Relaxed structures: IrCo4Cu3Al8

In IrCo4Cu3Al8, one Cu atom in 6 (next to 8 Al, 5 Cu and 1 Ir) was replaced by Li or Pd. All runs used one cell of 32 atoms, in which the atoms and the lattice relaxed.

IrCo4Cu3Al8 (Pmm2), spin-polarized, relaxed in PBEsol:
{"group": "Pmm2", "cell": {"a": 2.887, "b": 5.769, "c": 11.651}, "sites": [["Al", "2h", 0.5, 0.2356, 0.5055], ["Al", "2h", 0.5, 0.2422, 0.995], ["Al", "2h", 0.5, 0.2433, 0.7581], ["Al", "2h", 0.5, 0.246, 0.242], ["Co", "1a", 0, 0, 0.121], ["Co", "1a", 0, 0, 0.6325], ["Co", "1a", 0, 0, 0.8768], ["Co", "1b", 0, 0.5, 0.8778], ["Cu", "1a", 0, 0, 0.3698], ["Cu", "1b", 0, 0.5, 0.1173], ["Cu", "1b", 0, 0.5, 0.3766], ["Ir", "1b", 0, 0.5, 0.6272]]}

IrCo4Cu3Al8 (Pmm2), spin-polarized, relaxed in r2SCAN (doubtful):
{"group": "Pmm2", "cell": {"a": 2.919, "b": 5.812, "c": 11.567}, "sites": [["Al", "2g", 0, 0.2382, 0.5059], ["Al", "2g", 0, 0.2405, 0.9933], ["Al", "2g", 0, 0.2418, 0.7571], ["Al", "2g", 0, 0.2475, 0.244], ["Co", "1c", 0.5, 0, 0.1248], ["Co", "1c", 0.5, 0, 0.6279], ["Co", "1c", 0.5, 0, 0.8763], ["Co", "1d", 0.5, 0.5, 0.8779], ["Cu", "1c", 0.5, 0, 0.372], ["Cu", "1d", 0.5, 0.5, 0.116], ["Cu", "1d", 0.5, 0.5, 0.3773], ["Ir", "1d", 0.5, 0.5, 0.6271]]}

IrCo4Cu3Al8 (Pmm2), spin-polarized, relaxed in HSE06 (doubtful):
{"group": "Pmm2", "cell": {"a": 2.925, "b": 5.859, "c": 11.703}, "sites": [["Al", "2g", 0, 0.2364, 0.9918], ["Al", "2g", 0, 0.2398, 0.5084], ["Al", "2g", 0, 0.2406, 0.7568], ["Al", "2g", 0, 0.2466, 0.2432], ["Co", "1c", 0.5, 0, 0.1251], ["Co", "1c", 0.5, 0, 0.6272], ["Co", "1c", 0.5, 0, 0.8758], ["Co", "1d", 0.5, 0.5, 0.878], ["Cu", "1c", 0.5, 0, 0.3731], ["Cu", "1d", 0.5, 0.5, 0.1165], ["Cu", "1d", 0.5, 0.5, 0.3768], ["Ir", "1d", 0.5, 0.5, 0.6271]]}

Li substituting for Cu (next to 8 Al, 5 Cu and 1 Ir) in IrCo4Cu3Al8 (Pmm2), 1 in 6, spin-polarized, relaxed in PBEsol:
32
Lattice="5.7852 0 0 0 -5.7835 0 -2.8926 0 -11.6496" pbc="T T T"
Al 0.003 -4.385 -11.587
Al 2.89 -4.385 -11.587
Al 0.003 -1.398 -11.587
Al 2.89 -1.398 -11.587
Co -1.446 -2.892 -10.23
Co 1.446 -2.892 -10.237
Co -1.446 0 -10.214
Co 1.446 0 -10.21
Al -0.003 -4.372 -8.835
Al 2.896 -4.372 -8.835
Al -0.003 -1.412 -8.835
Al 2.896 -1.412 -8.835
Co -1.446 0 -7.381
Co 1.446 0 -7.378
Ir -1.446 -2.892 -7.287
Ir 1.446 -2.892 -7.312
Al 0.006 -4.431 -5.903
Al 2.887 -4.431 -5.903
Al 0.006 -1.352 -5.903
Al 2.887 -1.352 -5.903
Cu 1.446 -2.892 -4.38
Li 4.339 -2.892 -4.387
Cu 1.446 0 -4.309
Cu 4.339 0 -4.3
Al 0.014 -4.369 -2.805
Al 2.879 -4.369 -2.805
Al 0.014 -1.414 -2.805
Al 2.879 -1.414 -2.805
Cu 4.339 -2.892 -1.395
Co 1.446 0 -1.404
Co 4.339 0 -1.401
Cu 1.446 -2.892 -1.344

Li substituting for Cu (next to 8 Al, 5 Cu and 1 Ir) in IrCo4Cu3Al8 (Pmm2), 1 in 6, spin-polarized, relaxed in r2SCAN (doubtful):
32
Lattice="5.8443 0 0 0 -5.8178 0 -2.9221 0 -11.5864" pbc="T T T"
Al 0.001 -4.42 -11.505
Al 2.921 -4.42 -11.505
Al 0.001 -1.398 -11.505
Al 2.921 -1.398 -11.505
Co -1.461 -2.909 -10.175
Co 1.461 -2.909 -10.185
Co -1.461 0 -10.151
Co 1.461 0 -10.15
Al -0.004 -4.406 -8.776
Al 2.926 -4.406 -8.776
Al -0.004 -1.412 -8.776
Al 2.926 -1.412 -8.776
Ir 1.461 -2.909 -7.275
Co -1.461 0 -7.285
Co 1.461 0 -7.294
Ir -1.461 -2.909 -7.244
Al 0.011 -4.443 -5.876
Al 2.912 -4.443 -5.876
Al 0.011 -1.374 -5.876
Al 2.912 -1.374 -5.876
Cu 1.461 -2.909 -4.363
Li 4.383 -2.909 -4.369
Cu 1.461 0 -4.316
Cu 4.383 0 -4.302
Al 0.023 -4.39 -2.813
Al 2.9 -4.39 -2.813
Al 0.023 -1.428 -2.813
Al 2.9 -1.428 -2.813
Cu 4.383 -2.909 -1.377
Co 1.461 0 -1.425
Co 4.383 0 -1.441
Cu 1.461 -2.909 -1.325

Li substituting for Cu (next to 8 Al, 5 Cu and 1 Ir) in IrCo4Cu3Al8 (Pmm2), 1 in 6, spin-polarized, relaxed in HSE06 (doubtful):
32
Lattice="5.8757 0 0 0 -5.8617 0 -2.9379 0 -11.6993" pbc="T T T"
Al 0.004 -4.478 -11.601
Al 2.934 -4.478 -11.601
Al 0.004 -1.384 -11.601
Al 2.934 -1.384 -11.601
Co -1.469 -2.931 -10.275
Co 1.469 -2.931 -10.283
Co -1.469 0 -10.245
Co 1.469 0 -10.242
Al -0.002 -4.451 -8.853
Al 2.94 -4.451 -8.853
Al -0.002 -1.411 -8.853
Al 2.94 -1.411 -8.853
Ir -1.469 -2.931 -7.317
Ir 1.469 -2.931 -7.341
Co -1.469 0 -7.337
Co 1.469 0 -7.336
Al 0.007 -4.464 -5.958
Al 2.931 -4.464 -5.958
Al 0.007 -1.397 -5.958
Al 2.931 -1.397 -5.958
Cu 1.469 -2.931 -4.395
Li 4.407 -2.931 -4.414
Cu 1.469 0 -4.372
Cu 4.407 0 -4.357
Al 0.013 -4.421 -2.837
Al 2.925 -4.421 -2.837
Al 0.013 -1.44 -2.837
Al 2.925 -1.44 -2.837
Co 1.469 0 -1.46
Co 4.407 0 -1.466
Cu 1.469 -2.931 -1.358
Cu 4.407 -2.931 -1.394

Pd substituting for Cu (next to 8 Al, 5 Cu and 1 Ir) in IrCo4Cu3Al8 (Pmm2), 1 in 6, spin-polarized, relaxed in PBEsol:
32
Lattice="5.7542 0 0 0 -5.7571 0 -2.8771 0 -11.8025" pbc="T T T"
Al 0.003 -4.362 -11.726
Al 2.874 -4.362 -11.726
Al 0.003 -1.395 -11.726
Al 2.874 -1.395 -11.726
Co -1.439 -2.879 -10.362
Co 1.439 -2.879 -10.355
Co -1.439 0 -10.35
Co 1.439 0 -10.344
Al 0.001 -4.357 -8.957
Al 2.876 -4.357 -8.957
Al 0.001 -1.4 -8.957
Al 2.876 -1.4 -8.957
Co -1.439 0 -7.493
Co 1.439 0 -7.488
Ir -1.439 -2.879 -7.443
Ir 1.439 -2.879 -7.422
Al 0.002 -4.405 -5.999
Al 2.875 -4.405 -5.999
Al 0.002 -1.352 -5.999
Al 2.875 -1.352 -5.999
Cu 1.439 -2.879 -4.453
Pd 4.316 -2.879 -4.43
Cu 1.439 0 -4.379
Cu 4.316 0 -4.368
Al 0.012 -4.361 -2.828
Al 2.865 -4.361 -2.828
Al 0.012 -1.396 -2.828
Al 2.865 -1.396 -2.828
Cu 1.439 -2.879 -1.355
Cu 4.316 -2.879 -1.372
Co 1.439 0 -1.395
Co 4.316 0 -1.396

Pd substituting for Cu (next to 8 Al, 5 Cu and 1 Ir) in IrCo4Cu3Al8 (Pmm2), 1 in 6, spin-polarized, relaxed in r2SCAN (doubtful):
32
Lattice="5.8287 0 0 0 -5.8051 0 -2.9143 0 -11.6844" pbc="T T T"
Al 0.003 -4.407 -11.595
Al 2.912 -4.407 -11.595
Al 0.003 -1.398 -11.595
Al 2.912 -1.398 -11.595
Co -1.457 -2.903 -10.256
Co 1.457 -2.903 -10.255
Co -1.457 0 -10.241
Co 1.457 0 -10.237
Al 0.001 -4.402 -8.857
Al 2.913 -4.402 -8.857
Al 0.001 -1.403 -8.857
Al 2.913 -1.403 -8.857
Ir -1.457 -2.903 -7.367
Co -1.457 0 -7.364
Co 1.457 0 -7.36
Ir 1.457 -2.903 -7.346
Al 0.003 -4.426 -5.938
Al 2.912 -4.426 -5.938
Al 0.003 -1.379 -5.938
Al 2.912 -1.379 -5.938
Cu 1.457 -2.903 -4.421
Pd 4.372 -2.903 -4.378
Cu 1.457 0 -4.356
Cu 4.372 0 -4.345
Al 0.019 -4.386 -2.824
Al 2.896 -4.386 -2.824
Al 0.019 -1.419 -2.824
Al 2.896 -1.419 -2.824
Cu 4.372 -2.903 -1.352
Co 1.457 0 -1.426
Co 4.372 0 -1.436
Cu 1.457 -2.903 -1.324

Pd substituting for Cu (next to 8 Al, 5 Cu and 1 Ir) in IrCo4Cu3Al8 (Pmm2), 1 in 6, spin-polarized, relaxed in HSE06 (doubtful):
32
Lattice="5.8617 0 0 0 -5.8662 0 -2.9309 0 -11.7487" pbc="T T T"
Al -0.002 -4.48 -11.651
Al 2.933 -4.48 -11.651
Al -0.002 -1.386 -11.651
Al 2.933 -1.386 -11.651
Co -1.465 -2.933 -10.318
Co 1.465 -2.933 -10.317
Co -1.465 0 -10.292
Co 1.465 0 -10.289
Al 0 -4.458 -8.897
Al 2.931 -4.458 -8.897
Al 0 -1.408 -8.897
Al 2.931 -1.408 -8.897
Ir -1.465 -2.933 -7.404
Ir 1.465 -2.933 -7.384
Co -1.465 0 -7.377
Co 1.465 0 -7.368
Al -0.002 -4.453 -5.983
Al 2.933 -4.453 -5.983
Al -0.002 -1.413 -5.983
Al 2.933 -1.413 -5.983
Cu 1.465 -2.933 -4.428
Pd 4.396 -2.933 -4.387
Cu 1.465 0 -4.398
Cu 4.396 0 -4.382
Al 0.014 -4.436 -2.841
Al 2.917 -4.436 -2.841
Al 0.014 -1.431 -2.841
Al 2.917 -1.431 -2.841
Co 1.465 0 -1.456
Co 4.396 0 -1.457
Cu 1.465 -2.933 -1.35
Cu 4.396 -2.933 -1.382
